Crystal record: Na2Li4Cr2O7 (C2)

The starting structure is that of Li6Ti2O7 (C2), with Ti replaced by Cr, and the Li on one of its sites replaced by Na.

VASP relaxed the atoms and the lattice in PBE+U, with PBE PAW potentials (Li_sv, O, Na_pv, Cr_pv), a 520 eV cutoff, Gaussian smearing of 0.05 eV, U = 3.7 eV on Cr d and 5×5×5 k-points along the computed cell's own vectors. r2SCAN was run once at that geometry, with no U, from the same starting spins. Its potential for Cr has the 3p shell in the core. The spins are collinear and spin–orbit coupling is left out, so no moment has an orbital part. An atom's moment is the part within a sphere round it, so the atoms' moments needn't add up to the cell's. In a test, such moments on V to Ni lay typically 0.2 to 0.4 μB from measured ordered moments. In a test, a search of spin orders like the one below ended with antiparallel spins for three in four known antiferromagnets, and with parallel ones for seven in eight ferromagnets.

Computing times, on virtual CPUs of a shared server
Method | k-points | Work | Runs | Total CPU time
PBE+U (VASP) | 5×5×5 | 1 cell of 15 atoms, relaxed | 3 | 37 min
r2SCAN (VASP) | 5×5×5 | 1 cell of 15 atoms, fixed geometry | 1 | 27 min
A total includes any relaxation, mostly from another method's geometry, and further runs for band edges, spin states, other properties or references, whose cells and meshes can differ.

A machine-learned potential finds that the relaxed structure, once disturbed, distorts and gains about 8 meV per atom or more. The PBE+U formation energy is against the pure elements, each relaxed by the same method but with no U on Cr. It includes the fitted corrections of Wang et al. (2021) that the Materials Project uses: −0.687 eV for each O and −1.999 eV for each Cr. In a test on known compounds, such values lay typically 0.05 eV per atom from measured enthalpies, and over 0.18 in one case of ten. It doesn't show whether the crystal is stable against other compounds.

Net spin moment of the 15-atom cell: PBE+U gives 4.00 μB, r2SCAN gives 4.00 μB
Formation energy: PBE+U gives −1.994 eV/atom
Volume: PBE+U gives 9.88 Å³ per atom

In PBE+U the state given has parallel spins, and a gap at the computed k-points. Its spins started with sizes of 4 μB on Cr. The crystal was first relaxed from a start with parallel spins, and one other pattern of signs was then tried at that geometry. The first state is the one given. The other had antiparallel spins that cancel, and lay 4 meV per atom of Cr above it. So small a difference leaves the true order open. The relaxation kept the symmetry of the atoms and their starting spins. Any distortions of under 0.02 Å were then averaged out.

The crystal is monoclinic (C2). Its 15-atom cell in extended XYZ format, in Å:
15
Lattice="5.1663 -2.9657 -0.0115 5.1663 2.9657 -0.0115 -1.9066 0 4.8406" pbc="T T T"
Li 6.083 -1.7 1.285
Li 5.355 -0.119 3.382
Li 3.071 -0.119 1.435
Li 2.343 -1.7 3.532
O 5.166 -2.807 -0.012
O 4.213 -1.57 2.409
O 6.985 -0.089 2.156
O 5.886 1.357 4.773
O 2.54 1.357 0.045
O 1.441 -0.089 2.662
O 4.213 1.732 2.409
Na 5.908 1.402 1.108
Na 2.518 1.402 3.709
Cr -0.089 0.04 3.643
Cr 8.515 0.04 1.175

Spin moments in μB, in the same order of atoms:
PBE+U: 0.00 0.00 0.00 0.00 −0.06 −0.03 −0.08 −0.02 −0.02 −0.08 −0.09 0.00 0.00 2.18 2.18
r2SCAN: 0.00 0.00 0.00 0.00 −0.06 0.01 −0.07 0.00 0.00 −0.07 −0.07 0.00 0.00 2.09 2.09